Relaxed structures: Mg4Sc5Al

In Mg4Sc5Al, one Mg atom in 16 (14-fold site) was replaced by Mn or Cd. All runs used one cell of 40 atoms, in which the atoms and the lattice relaxed.

Mg4Sc5Al (P4/mmm), relaxed in PBEsol:
{"group": "P4/mmm", "cell": {"a": 3.5, "c": 17.769}, "sites": [["Al", "1d", 0.5, 0.5, 0.5], ["Mg", "2h", 0.5, 0.5, 0.1027], ["Mg", "2h", 0.5, 0.5, 0.3072], ["Sc", "1a", 0, 0, 0], ["Sc", "2g", 0, 0, 0.2053], ["Sc", "2g", 0, 0, 0.4094]]}

Mn substituting for Mg (14-fold site) in Mg4Sc5Al (P4/mmm), 1 in 16, relaxed in r2SCAN:
{"group": "I4mm", "cell": {"a": 7.059, "c": 35.296}, "sites": [["Al", "2a", 0, 0, 0.5002], ["Al", "2a", 0, 0, 0.9946], ["Al", "4b", 0, 0.5, 0.4976], ["Mg", "2a", 0, 0, 0.096], ["Mg", "2a", 0, 0, 0.2001], ["Mg", "2a", 0, 0, 0.2996], ["Mg", "2a", 0, 0, 0.5946], ["Mg", "2a", 0, 0, 0.6984], ["Mg", "2a", 0, 0, 0.8078], ["Mg", "2a", 0, 0, 0.9034], ["Mg", "4b", 0, 0.5, 0.0952], ["Mg", "4b", 0, 0.5, 0.1992], ["Mg", "4b", 0, 0.5, 0.3043], ["Mg", "4b", 0, 0.5, 0.4039], ["Mn", "2a", 0, 0, 0.4051], ["Sc", "8c", 0.2263, 0.2263, 0.3576], ["Sc", "8c", 0.2327, 0.2327, 0.4504], ["Sc", "8c", 0.2455, 0.2455, 0.7515], ["Sc", "8c", 0.2471, 0.2471, 0.0435], ["Sc", "8c", 0.2499, 0.2499, 0.6469]]}

Mn substituting for Mg (14-fold site) in Mg4Sc5Al (P4/mmm), 1 in 16, relaxed in PBEsol:
{"group": "I4mm", "cell": {"a": 6.989, "c": 35.037}, "sites": [["Al", "2a", 0, 0, 0.5006], ["Al", "2a", 0, 0, 0.9943], ["Al", "4b", 0, 0.5, 0.4975], ["Mg", "2a", 0, 0, 0.0961], ["Mg", "2a", 0, 0, 0.2004], ["Mg", "2a", 0, 0, 0.299], ["Mg", "2a", 0, 0, 0.5946], ["Mg", "2a", 0, 0, 0.6983], ["Mg", "2a", 0, 0, 0.8081], ["Mg", "2a", 0, 0, 0.9034], ["Mg", "4b", 0, 0.5, 0.0952], ["Mg", "4b", 0, 0.5, 0.1993], ["Mg", "4b", 0, 0.5, 0.3044], ["Mg", "4b", 0, 0.5, 0.4038], ["Mn", "2a", 0, 0, 0.4049], ["Sc", "8c", 0.2246, 0.2246, 0.3578], ["Sc", "8c", 0.2317, 0.2317, 0.4502], ["Sc", "8c", 0.2444, 0.2444, 0.7515], ["Sc", "8c", 0.2465, 0.2465, 0.0433], ["Sc", "8c", 0.2497, 0.2497, 0.147]]}

Cd substituting for Mg (14-fold site) in Mg4Sc5Al (P4/mmm), 1 in 16, relaxed in r2SCAN:
{"group": "I4mm", "cell": {"a": 7.058, "c": 35.806}, "sites": [["Al", "2a", 0, 0, 0.5009], ["Al", "2a", 0, 0, 0.9991], ["Al", "4b", 0, 0.5, 0.4997], ["Cd", "2a", 0, 0, 0.4033], ["Mg", "2a", 0, 0, 0.0965], ["Mg", "2a", 0, 0, 0.1987], ["Mg", "2a", 0, 0, 0.3011], ["Mg", "2a", 0, 0, 0.5959], ["Mg", "2a", 0, 0, 0.6988], ["Mg", "2a", 0, 0, 0.8019], ["Mg", "2a", 0, 0, 0.9038], ["Mg", "4b", 0, 0.5, 0.0962], ["Mg", "4b", 0, 0.5, 0.1987], ["Mg", "4b", 0, 0.5, 0.3018], ["Mg", "4b", 0, 0.5, 0.4036], ["Sc", "8c", 0.2491, 0.2491, 0.4543], ["Sc", "8c", 0.2491, 0.2491, 0.0451], ["Sc", "8c", 0.2495, 0.2495, 0.6472], ["Sc", "8c", 0.2496, 0.2496, 0.3532], ["Sc", "8c", 0.2498, 0.2498, 0.2502]]}

Cd substituting for Mg (14-fold site) in Mg4Sc5Al (P4/mmm), 1 in 16, relaxed in PBEsol:
{"group": "I4mm", "cell": {"a": 6.981, "c": 35.584}, "sites": [["Al", "2a", 0, 0, 0.5007], ["Al", "2a", 0, 0, 0.9991], ["Al", "4b", 0, 0.5, 0.4996], ["Cd", "2a", 0, 0, 0.4035], ["Mg", "2a", 0, 0, 0.0965], ["Mg", "2a", 0, 0, 0.1988], ["Mg", "2a", 0, 0, 0.3011], ["Mg", "2a", 0, 0, 0.5959], ["Mg", "2a", 0, 0, 0.6989], ["Mg", "2a", 0, 0, 0.8019], ["Mg", "2a", 0, 0, 0.9036], ["Mg", "4b", 0, 0.5, 0.0962], ["Mg", "4b", 0, 0.5, 0.1988], ["Mg", "4b", 0, 0.5, 0.3018], ["Mg", "4b", 0, 0.5, 0.4035], ["Sc", "8c", 0.2492, 0.2492, 0.045], ["Sc", "8c", 0.2493, 0.2493, 0.3532], ["Sc", "8c", 0.2494, 0.2494, 0.4542], ["Sc", "8c", 0.2495, 0.2495, 0.6473], ["Sc", "8c", 0.2499, 0.2499, 0.2503]]}
